Computed properties of SnCdSeTe (Pm)

SnCdSeTe was modelled from SnGeSeTe (Pm; itself made from GeSe by substitution) by replacing Ge by Cd.

Method
rVV10: plane-wave DFT (our DFT code), gave the structure

Computing times, on virtual CPUs of a shared Intel Xeon (Granite Rapids) server
Method | k-points | One run
rVV10 (our DFT code) | 8×9×3 | 3.6 min on 2 CPUs
One run is the wall time to compute the 8-atom cell from scratch, at fixed geometry with those k-points, plus any analysis of its bands, orbitals and charges, which differs between methods.

An atom moved by 1.2 Å as the cell relaxed, so its bonds may not be those that it was built with. The density of states is a broadened average over interpolated bands, and can be 20% or more from the value at the Fermi level itself. The geometry comes from the rVV10 functional, which tends to make lattice constants too large, by up to about 3%.

Properties
Property | rVV10
Formation energy (eV/atom) | −0.364
Volume per atom (Å³) | 29.56
Density of states at E_F (states/eV per atom) | 0.13

It has no band gap in rVV10. Local-orbital LDA in the program CP2K disagrees on the volume per atom, giving 26.47 Å³.

Structure
Monoclinic, Pm (No. 6), with a = 4.460 Å, b = 4.401 Å, c = 12.047 Å, β = 90.1°
Cd 1b (0.250, 1/2, 0.8643), 1a (0.844, 0, 0.6192)
Se 1a (0.711, 0, 0.3896), 1b (0.226, 1/2, 0.6279)
Sn 1a (0.738, 0, 0.1288), 1b (0.278, 1/2, 0.3909)
Te 1b (0.225, 1/2, 0.1178), 1a (0.727, 0, 0.8614)